Relaxed structures: Au3Cu3Sn2

In Au3Cu3Sn2, every Sn atom was replaced by In or Bi. Each began in the structure of Au3Cu3Sn2, and the atoms and the lattice relaxed within its symmetry.

Au3Cu3Bi2 (Amm2), held on the lattice of Au3Cu3Sn2, relaxed in LDA:
{"group": "Amm2", "cell": {"a": 4.239, "b": 6.019, "c": 10.1}, "sites": [["Au", "2b", 0.5, 0, 0.1581], ["Au", "4d", 0, 0.2422, 0.0657], ["Bi", "2a", 0, 0, 0.3368], ["Bi", "2b", 0.5, 0, 0.6801], ["Cu", "2a", 0, 0, 0.8544], ["Cu", "4e", 0.5, 0.2042, 0.9196]]}
